Relaxed structures from a DFT study of W on In's site in In2O3 (Ia-3); C2-symmetric In site

They can include metastable forms, forms that only their symmetry keeps from distorting, and reference structures, such as a clean host or a free molecule. Many lattices were held, and may come from another functional.

A supercell with the defect (31 In, 48 O and 1 W atoms, charge +3), relaxed in r2SCAN:
80
Lattice="0 0 -10.1756 0 10.1756 0 10.1756 0 0" pbc="T T T"
O 6.509 3.737 -9.186
O 1.418 6.52 -9.169
O 8.822 8.828 -9.188
O 3.433 1.166 -8.985
O 6.041 6.518 -8.868
O 9.189 1.419 -8.845
O 0.959 3.712 -8.839
O 8.813 6.049 -8.754
O 6.372 0.973 -8.741
O 3.734 4.023 -8.74
O 4.038 8.838 -8.748
O 1.469 9.342 -8.602
In 5.124 2.568 -7.931
In 10.113 7.57 -7.926
W 2.835 0 -7.632
In 7.973 0 -7.632
In 2.212 5.088 -7.632
In 7.279 5.088 -7.632
In 10.113 2.606 -7.337
In 5.124 7.608 -7.333
O 1.47 0.834 -6.66
O 4.038 1.337 -6.517
O 8.812 4.127 -6.51
O 3.735 6.152 -6.524
O 6.372 9.203 -6.522
O 6.041 3.657 -6.395
O 0.959 6.463 -6.425
O 9.189 8.756 -6.419
O 3.433 9.01 -6.279
O 8.823 1.348 -6.075
O 1.418 3.655 -6.094
O 6.509 6.439 -6.078
In 5.141 0.044 -5.08
In 7.651 2.896 -5.075
In 5.104 5.122 -5.066
In 10.166 5.064 -5.071
In 2.494 7.257 -5.079
In 7.624 7.952 -5.067
In 2.562 2.24 -5.037
In 10.139 10.156 -5.041
O 6.541 1.355 -4.118
O 3.678 3.769 -4.112
O 8.749 6.423 -4.113
O 1.45 8.831 -4.12
O 0.994 1.408 -3.786
O 4.094 6.555 -3.767
O 6.037 8.762 -3.761
O 3.764 0.967 -3.706
O 9.213 3.648 -3.749
O 6.433 4.123 -3.655
O 1.332 6.047 -3.656
O 8.829 9.183 -3.638
In 5.112 2.564 -2.876
In 0.002 7.62 -2.873
In 2.231 0 -2.544
In 7.292 0 -2.544
In 2.881 5.088 -2.544
In 7.979 5.088 -2.544
In 0.002 2.555 -2.215
In 5.112 7.612 -2.212
O 8.83 0.993 -1.449
O 1.332 4.129 -1.431
O 6.434 6.053 -1.433
O 3.764 9.208 -1.383
O 6.037 1.413 -1.327
O 4.094 3.62 -1.321
O 9.214 6.529 -1.339
O 0.994 8.767 -1.302
O 1.45 1.344 -0.968
O 8.749 3.753 -0.975
O 3.679 6.406 -0.977
O 6.54 8.82 -0.969
In 2.563 7.935 -0.051
In 10.139 0.019 -0.047
In 7.624 2.224 -0.021
In 2.493 2.919 -0.009
In 5.104 5.054 -0.022
In 10.166 5.112 -0.017
In 7.651 7.279 -0.013
In 5.141 10.132 -0.008

A supercell with the defect (63 In, 96 O and 1 W atoms, charge +3), relaxed in r2SCAN:
160
Lattice="-10.1756 -10.1756 0 -10.1756 0 -10.1756 0 -10.1756 -10.1756" pbc="T T T"
O -11.521 -11.532 -19.373
O -14.303 -13.853 -19.013
O -16.618 -16.354 -18.928
In -13.069 -15.266 -17.801
In -12.372 -10.176 -17.807
In -15.273 -12.721 -17.474
In -10.238 -7.573 -17.502
O -8.7 -9.338 -16.843
O -16.313 -19.01 -16.697
O -16.609 -14.32 -16.702
O -13.904 -11.152 -16.691
O -14.305 -16.71 -16.575
O -11.129 -11.588 -16.603
O -18.943 -16.701 -16.263
O -13.842 -13.922 -16.244
O -11.521 -8.82 -16.242
In -12.704 -17.459 -15.255
In -15.254 -15.245 -15.251
In -17.815 -13.065 -15.267
In -12.732 -12.388 -15.258
In -10.181 -5.092 -15.254
In -15.214 -20.308 -15.245
In -10.209 -10.197 -15.225
In -7.617 -7.94 -15.214
O -13.831 -18.993 -14.285
O -16.675 -16.603 -14.287
O -11.603 -13.922 -14.297
O -8.722 -11.514 -14.326
O -13.824 -8.834 -14.3
O -9.191 -8.764 -13.978
O -11.149 -16.693 -13.919
O -16.244 -13.835 -13.92
O -14.294 -11.596 -13.919
O -6.425 -9.213 -13.888
O -11.14 -6.526 -13.926
O -13.917 -16.229 -13.836
O -19.01 -14.299 -13.84
O -8.847 -14.299 -13.829
O -11.52 -11.164 -13.827
In -10.18 -12.731 -13.056
In -15.242 -17.788 -13.045
In -17.469 -15.263 -12.72
In -12.376 -15.263 -12.72
In -13.064 -10.172 -12.73
In -7.963 -10.186 -12.718
In -2.888 -10.179 -12.71
In -12.378 -5.088 -12.72
In -10.18 -17.796 -12.383
In -15.242 -12.739 -12.394
In -5.09 -12.721 -12.368
In -10.176 -7.63 -12.385
O -11.52 -19.363 -11.612
O -8.847 -16.228 -11.61
O -13.917 -14.298 -11.603
O -16.6 -11.138 -11.551
O -6.424 -11.147 -11.607
O -11.527 -9.199 -11.615
O -8.834 -6.052 -11.599
O -11.15 -13.835 -11.52
O -19.366 -11.586 -11.462
O -9.201 -11.599 -11.536
O -14.317 -8.755 -11.502
O -4.119 -8.755 -11.52
O -6.068 -6.516 -11.519
O -11.14 -3.651 -11.513
O -16.675 -13.924 -11.152
O -13.83 -11.534 -11.154
O -8.756 -8.826 -11.178
O -11.606 -6.425 -11.156
O -11.603 -16.605 -11.142
O -6.516 -13.938 -11.147
O -3.649 -11.517 -11.139
In -10.209 -20.33 -10.215
In -7.681 -17.432 -10.191
In -15.254 -15.282 -10.188
In -10.186 -15.243 -10.182
In -12.704 -13.068 -10.184
In -17.793 -12.411 -10.226
In -7.634 -12.379 -10.175
In -15.214 -10.219 -10.194
In -10.186 -10.177 -10.183
In -5.091 -10.173 -10.166
In -12.72 -7.963 -10.192
In -2.557 -7.963 -10.181
In -7.639 -7.286 -10.172
In -15.262 -5.103 -10.185
In -10.18 -5.083 -10.185
In -12.722 -2.89 -10.18
O -8.742 -13.926 -9.199
O -11.623 -11.509 -9.198
O -6.518 -8.821 -9.201
O -13.84 -6.44 -9.195
O -3.666 -6.429 -9.195
O -8.767 -3.65 -9.176
O -16.914 -9.02 -8.991
O -14.306 -13.817 -8.864
O -9.218 -16.673 -8.837
O -6.066 -11.598 -8.835
O -8.848 -11.147 -8.755
O -0.954 -8.763 -8.836
O -11.185 -8.744 -8.838
O -9.209 -6.482 -8.834
O -11.536 -4.131 -8.757
O -11.527 -14.287 -8.745
O -16.313 -11.517 -8.742
O -14.002 -9.208 -8.743
O -3.729 -9.199 -8.748
O -6.433 -6.032 -8.737
O -8.7 -0.838 -8.597
In -10.182 -12.72 -7.966
In -5.097 -7.63 -7.965
In -15.223 -7.606 -7.94
In -10.238 -2.603 -7.937
In -7.973 -15.273 -7.636
W -17.508 -10.176 -7.632
In -12.39 -10.176 -7.632
In -7.302 -10.176 -7.632
In -7.973 -5.079 -7.628
In -2.894 -5.086 -7.638
In -10.182 -7.632 -7.298
In -5.047 -2.569 -7.323
O -14.003 -11.143 -6.521
O -8.849 -9.204 -6.508
O -11.526 -6.065 -6.518
O -1.36 -6.045 -6.506
O -6.443 -3.998 -6.512
O -9.209 -13.869 -6.43
O -11.185 -11.608 -6.425
O -6.067 -8.754 -6.428
O -4.127 -6.498 -6.427
O -9.218 -3.678 -6.426
O -6.739 -1.156 -6.273
O -6.518 -11.531 -6.062
O -11.623 -8.843 -6.066
O -8.742 -6.425 -6.065
O -3.665 -3.735 -6.069
In -12.72 -12.388 -5.072
In -10.186 -10.174 -5.08
In -5.091 -10.179 -5.098
In -7.635 -7.972 -5.089
In -2.546 -7.285 -5.083
In -10.186 -5.108 -5.081
In -5.086 -5.073 -5.078
In -7.681 -2.919 -5.072
O -8.756 -11.525 -4.086
O -6.516 -6.413 -4.116
O -1.43 -3.751 -4.108
O -6.077 -3.625 -3.764
O -4.141 -1.42 -3.762
O -6.424 -9.204 -3.657
O -9.201 -8.752 -3.727
O -3.749 -6.058 -3.657
O -11.527 -11.152 -3.648
In -10.176 -12.721 -2.878
In -5.09 -7.631 -2.896
In -7.963 -10.166 -2.545
In -7.293 -5.088 -2.544
O -3.749 -4.117 -1.431
O -6.076 -6.551 -1.323
O -8.723 -8.837 -0.937

A supercell with the defect (31 In, 48 O and 1 W atoms, charge +3), relaxed in HSE06:
80
Lattice="0 0 -10.1514 0 10.1514 0 10.1514 0 0" pbc="T T T"
O 6.485 3.728 -9.163
O 8.8 8.808 -9.164
O 1.406 6.508 -9.146
O 3.425 1.161 -8.957
O 9.158 1.418 -8.823
O 0.95 3.707 -8.818
O 6.023 6.501 -8.846
O 6.35 0.971 -8.721
O 3.717 4.01 -8.721
O 8.783 6.036 -8.734
O 4.024 8.815 -8.73
O 1.467 9.323 -8.579
In 5.107 2.564 -7.912
In 10.08 7.547 -7.907
W 2.825 0 -7.614
In 7.951 0 -7.614
In 2.199 5.076 -7.614
In 7.253 5.076 -7.613
In 10.08 2.604 -7.32
In 5.107 7.587 -7.316
O 1.469 0.828 -6.647
O 4.025 1.335 -6.499
O 8.783 4.116 -6.494
O 3.717 6.141 -6.507
O 6.35 9.18 -6.506
O 6.022 3.65 -6.381
O 0.951 6.444 -6.409
O 9.158 8.734 -6.404
O 3.425 8.99 -6.271
O 8.8 1.344 -6.063
O 1.406 3.643 -6.081
O 6.486 6.423 -6.064
In 5.129 0.049 -5.067
In 7.627 2.891 -5.062
In 5.086 5.108 -5.053
In 10.134 5.051 -5.058
In 2.478 7.234 -5.065
In 7.599 7.933 -5.054
In 2.552 2.234 -5.024
In 10.107 10.129 -5.027
O 6.521 1.354 -4.106
O 3.664 3.759 -4.099
O 8.722 6.408 -4.1
O 1.44 8.807 -4.108
O 0.989 1.402 -3.778
O 4.077 6.538 -3.758
O 6.02 8.743 -3.752
O 3.751 0.967 -3.697
O 9.184 3.64 -3.74
O 6.412 4.111 -3.647
O 1.322 6.032 -3.648
O 8.802 9.159 -3.63
In 5.094 2.558 -2.868
In 10.147 7.602 -2.866
In 2.221 0 -2.538
In 7.269 0 -2.538
In 2.87 5.076 -2.538
In 7.954 5.076 -2.538
In 10.147 2.55 -2.21
In 5.094 7.593 -2.207
O 8.803 0.993 -1.446
O 1.322 4.119 -1.428
O 6.412 6.041 -1.429
O 3.751 9.184 -1.379
O 6.02 1.408 -1.324
O 4.077 3.614 -1.318
O 9.184 6.512 -1.336
O 0.988 8.75 -1.298
O 1.44 1.344 -0.967
O 8.722 3.744 -0.976
O 3.664 6.392 -0.977
O 6.521 8.798 -0.97
In 2.552 7.917 -0.052
In 10.107 0.023 -0.049
In 7.599 2.219 -0.022
In 2.478 2.917 -0.011
In 5.086 5.043 -0.023
In 10.134 5.101 -0.018
In 7.627 7.26 -0.013
In 5.128 10.103 -0.009

A supercell with the defect (31 In, 48 O and 1 W atoms, charge +3), relaxed in PBEsol:
80
Lattice="0 0 -10.1698 0 10.1698 0 10.1698 0 0" pbc="T T T"
O 6.498 3.734 -9.18
O 1.411 6.517 -9.163
O 8.809 8.823 -9.182
O 3.428 1.167 -8.987
O 6.036 6.509 -8.862
O 9.177 1.417 -8.839
O 0.955 3.711 -8.833
O 8.803 6.047 -8.75
O 6.364 0.975 -8.738
O 3.727 4.02 -8.738
O 4.03 8.834 -8.74
O 1.456 9.335 -8.601
In 5.117 2.568 -7.927
In 10.103 7.568 -7.924
W 2.831 0 -7.628
In 7.964 0 -7.627
In 2.205 5.085 -7.628
In 7.269 5.085 -7.627
In 10.103 2.602 -7.33
In 5.116 7.602 -7.328
O 1.458 0.835 -6.651
O 4.03 1.335 -6.517
O 8.803 4.123 -6.505
O 3.728 6.15 -6.517
O 6.364 9.195 -6.516
O 6.035 3.66 -6.392
O 0.955 6.457 -6.422
O 9.176 8.753 -6.416
O 3.429 9.002 -6.269
O 8.81 1.347 -6.072
O 1.412 3.653 -6.092
O 6.499 6.436 -6.074
In 5.133 0.044 -5.079
In 7.64 2.896 -5.072
In 5.095 5.119 -5.062
In 10.155 5.06 -5.068
In 2.487 7.252 -5.076
In 7.614 7.95 -5.064
In 2.555 2.235 -5.035
In 10.128 10.151 -5.04
O 6.529 1.355 -4.113
O 3.673 3.766 -4.108
O 8.741 6.42 -4.11
O 1.44 8.826 -4.116
O 0.989 1.406 -3.781
O 4.085 6.549 -3.763
O 6.029 8.758 -3.758
O 3.756 0.967 -3.707
O 9.201 3.648 -3.746
O 6.425 4.12 -3.655
O 1.326 6.044 -3.656
O 8.818 9.178 -3.638
In 5.103 2.562 -2.877
In 10.166 7.616 -2.875
In 2.222 0 -2.542
In 7.28 0 -2.542
In 2.876 5.085 -2.543
In 7.971 5.085 -2.543
In 10.166 2.553 -2.211
In 5.102 7.608 -2.207
O 8.818 0.992 -1.446
O 1.326 4.126 -1.429
O 6.425 6.05 -1.43
O 3.756 9.203 -1.379
O 6.03 1.411 -1.327
O 4.084 3.621 -1.323
O 9.201 6.524 -1.339
O 0.989 8.764 -1.304
O 1.441 1.343 -0.968
O 8.741 3.75 -0.976
O 3.673 6.404 -0.977
O 6.528 8.815 -0.97
In 10.128 0.018 -0.045
In 7.614 2.22 -0.021
In 2.487 2.918 -0.009
In 5.095 5.05 -0.023
In 10.155 5.11 -0.017
In 7.64 7.273 -0.012
In 2.555 7.934 -0.05
In 5.132 10.126 -0.006
